Relaxed structures: Mg2Ge

In Mg2Ge, one Mg atom in 32 was replaced by Co or Mo. All runs used one cell of 48 atoms, in which the atoms and the lattice relaxed.

Co substituting for Mg in Mg2Ge (Fm-3m), 1 in 32, spin-polarized, relaxed in r2SCAN:
{"group": "I-43m", "cell": {"a": 12.692}, "sites": [["Co", "2a", 0, 0, 0], ["Ge", "8c", 0.1212, 0.1212, 0.8788], ["Ge", "24g", 0.125, 0.125, 0.3746], ["Mg", "6b", 0, 0, 0.5], ["Mg", "8c", 0.2491, 0.2491, 0.7509], ["Mg", "12d", 0, 0.25, 0.5], ["Mg", "12e", 0, 0, 0.2453], ["Mg", "24g", 0.0002, 0.2496, 0.2496]]}

Co substituting for Mg in Mg2Ge (Fm-3m), 1 in 32, spin-polarized, relaxed in PBEsol:
{"group": "I-43m", "cell": {"a": 12.673}, "sites": [["Co", "2a", 0, 0, 0], ["Ge", "8c", 0.1192, 0.1192, 0.8808], ["Ge", "24g", 0.1251, 0.1251, 0.3745], ["Mg", "6b", 0, 0, 0.5], ["Mg", "8c", 0.2481, 0.2481, 0.7519], ["Mg", "12d", 0, 0.25, 0.5], ["Mg", "12e", 0, 0, 0.2446], ["Mg", "24g", 0.0002, 0.2492, 0.2492]]}

Mo substituting for Mg in Mg2Ge (Fm-3m), 1 in 32, spin-polarized, relaxed in r2SCAN:
{"group": "I-43m", "cell": {"a": 12.717}, "sites": [["Ge", "8c", 0.123, 0.123, 0.877], ["Ge", "24g", 0.1248, 0.1248, 0.3747], ["Mg", "6b", 0, 0, 0.5], ["Mg", "8c", 0.2494, 0.2494, 0.7506], ["Mg", "12d", 0, 0.25, 0.5], ["Mg", "12e", 0, 0, 0.247], ["Mg", "24g", 0.0004, 0.2502, 0.2502], ["Mo", "2a", 0, 0, 0]]}

Mo substituting for Mg in Mg2Ge (Fm-3m), 1 in 32, spin-polarized, relaxed in PBEsol (doubtful):
{"group": "I-43m", "cell": {"a": 12.689}, "sites": [["Ge", "8c", 0.119, 0.119, 0.881], ["Ge", "24g", 0.1252, 0.3746, 0.6254], ["Mg", "6b", 0, 0, 0.5], ["Mg", "8c", 0.2472, 0.2472, 0.7528], ["Mg", "12d", 0, 0.25, 0.5], ["Mg", "12e", 0, 0, 0.2481], ["Mg", "24g", 0.0018, 0.2501, 0.2501], ["Mo", "2a", 0, 0, 0]]}
